Relaxed structures: Hf6InGaN

In Hf6InGaN, every In atom was replaced by Al or Sc. Each began in the structure of Hf6InGaN, and the atoms and the lattice relaxed within its symmetry.

Hf6InGaN (P3m1), relaxed in r2SCAN-L (VASP):
{"group": "P3m1", "cell": {"a": 6.214, "c": 5.08}, "sites": [["Ga", "1b", "1/3", "2/3", 0.7557], ["Hf", "3d", 0.1688, 0.3376, 0.2559], ["Hf", "3d", 0.3339, 0.1669, 0.7438], ["In", "1c", "2/3", "1/3", 0.2445], ["N", "1a", 0, 0, 0.0008]]}

Hf6InGaN (P3m1), relaxed in HSE06 (our DFT code):
{"group": "P3m1", "cell": {"a": 6.235, "c": 5.089}, "sites": [["Ga", "1b", "1/3", "2/3", 0.7534], ["Hf", "3d", 0.1686, 0.3371, 0.2546], ["Hf", "3d", 0.3336, 0.1668, 0.7454], ["In", "1c", "2/3", "1/3", 0.2456], ["N", "1a", 0, 0, 0.0008]]}

Hf6InGaN (P3m1), relaxed in HISS (our DFT code):
{"group": "P3m1", "cell": {"a": 6.224, "c": 5.081}, "sites": [["Ga", "1b", "1/3", "2/3", 0.7521], ["Hf", "3d", 0.1686, 0.3373, 0.2547], ["Hf", "3d", 0.3339, 0.167, 0.7455], ["In", "1c", "2/3", "1/3", 0.2464], ["N", "1a", 0, 0, 0.0006]]}

Hf6AlGaN (P3m1), relaxed in PBEsol (our DFT code):
{"group": "P3m1", "cell": {"a": 6.111, "c": 4.985}, "sites": [["Al", "1c", "2/3", "1/3", 0.2449], ["Ga", "1b", "1/3", "2/3", 0.7544], ["Hf", "3d", 0.1694, 0.3388, 0.2559], ["Hf", "3d", 0.3388, 0.1694, 0.7443], ["N", "1a", 0, 0, 0.0002]]}

Hf6AlGaN (P3m1), relaxed in HSE06 (our DFT code):
{"group": "P3m1", "cell": {"a": 6.185, "c": 5.031}, "sites": [["Al", "1c", "2/3", "1/3", 0.2465], ["Ga", "1b", "1/3", "2/3", 0.7545], ["Hf", "3d", 0.1689, 0.3379, 0.254], ["Hf", "3d", 0.3381, 0.1691, 0.7458], ["N", "1a", 0, 0, 0.9998]]}

Hf6AlGaN (P3m1), relaxed in HISS (our DFT code):
{"group": "P3m1", "cell": {"a": 6.176, "c": 5.023}, "sites": [["Al", "1c", "2/3", "1/3", 0.248], ["Ga", "1b", "1/3", "2/3", 0.7533], ["Hf", "3d", 0.169, 0.338, 0.2538], ["Hf", "3d", 0.3382, 0.1691, 0.7459], ["N", "1a", 0, 0, 0.9997]]}

Hf6ScGaN (P3m1), relaxed in PBEsol (our DFT code):
{"group": "P3m1", "cell": {"a": 6.25, "c": 5.015}, "sites": [["Ga", "1b", "1/3", "2/3", 0.7529], ["Hf", "3d", 0.1686, 0.3373, 0.2525], ["Hf", "3d", 0.3336, 0.1668, 0.7458], ["N", "1a", 0, 0, 0.0025], ["Sc", "1c", "2/3", "1/3", 0.2498]]}

Hf6ScGaN (P3m1), relaxed in r2SCAN-L (VASP):
{"group": "P3m1", "cell": {"a": 6.314, "c": 5.052}, "sites": [["Ga", "1b", "1/3", "2/3", 0.7553], ["Hf", "3d", 0.1684, 0.3368, 0.2513], ["Hf", "3d", 0.3331, 0.1666, 0.7456], ["N", "1a", 0, 0, 0.0011], ["Sc", "1c", "2/3", "1/3", 0.2529]]}

Hf6ScGaN (P3m1), relaxed in HSE06 (our DFT code):
{"group": "P3m1", "cell": {"a": 6.35, "c": 5.067}, "sites": [["Ga", "1b", "1/3", "2/3", 0.7524], ["Hf", "3d", 0.1679, 0.3358, 0.2483], ["Hf", "3d", 0.3327, 0.1664, 0.7476], ["N", "1a", 0, 0, 0.0011], ["Sc", "1c", "2/3", "1/3", 0.2588]]}

Hf6ScGaN (P3m1), relaxed in HISS (our DFT code):
{"group": "P3m1", "cell": {"a": 6.346, "c": 5.063}, "sites": [["Ga", "1b", "1/3", "2/3", 0.7511], ["Hf", "3d", 0.1678, 0.3356, 0.2478], ["Hf", "3d", 0.3329, 0.1664, 0.7481], ["N", "1a", 0, 0, 0.0003], ["Sc", "1c", "2/3", "1/3", 0.261]]}

Hf6AlGaN (P3m1), held on the lattice of Hf6InGaN, relaxed in r2SCAN (our DFT code):
{"group": "P3m1", "cell": {"a": 6.21, "c": 5.08}, "sites": [["Al", "1c", "2/3", "1/3", 0.2472], ["Ga", "1b", "1/3", "2/3", 0.7532], ["Hf", "3d", 0.1688, 0.3376, 0.2549], ["Hf", "3d", 0.3379, 0.1689, 0.7451], ["N", "1a", 0, 0, 0.9998]]}

Hf6AlGaN (P3m1), held on the lattice of Hf6InGaN, relaxed in PBEsol (our DFT code):
{"group": "P3m1", "cell": {"a": 6.159, "c": 5.041}, "sites": [["Al", "1c", "2/3", "1/3", 0.246], ["Ga", "1b", "1/3", "2/3", 0.7535], ["Hf", "3d", 0.1689, 0.3377, 0.2552], ["Hf", "3d", 0.3378, 0.1689, 0.7449], ["N", "1a", 0, 0, 0]]}

Hf6AlGaN (P3m1), held on the lattice of Hf6InGaN, relaxed in HSE06 (our DFT code):
{"group": "P3m1", "cell": {"a": 6.235, "c": 5.089}, "sites": [["Al", "1c", "2/3", "1/3", 0.2472], ["Ga", "1b", "1/3", "2/3", 0.754], ["Hf", "3d", 0.1684, 0.3368, 0.2536], ["Hf", "3d", 0.3372, 0.1686, 0.7461], ["N", "1a", 0, 0, 0.9996]]}

Hf6AlGaN (P3m1), held on the lattice of Hf6InGaN, relaxed in HISS (our DFT code):
{"group": "P3m1", "cell": {"a": 6.224, "c": 5.081}, "sites": [["Al", "1c", "2/3", "1/3", 0.249], ["Ga", "1b", "1/3", "2/3", 0.7524], ["Hf", "3d", 0.1685, 0.3371, 0.2535], ["Hf", "3d", 0.3374, 0.1687, 0.7462], ["N", "1a", 0, 0, 0.9995]]}
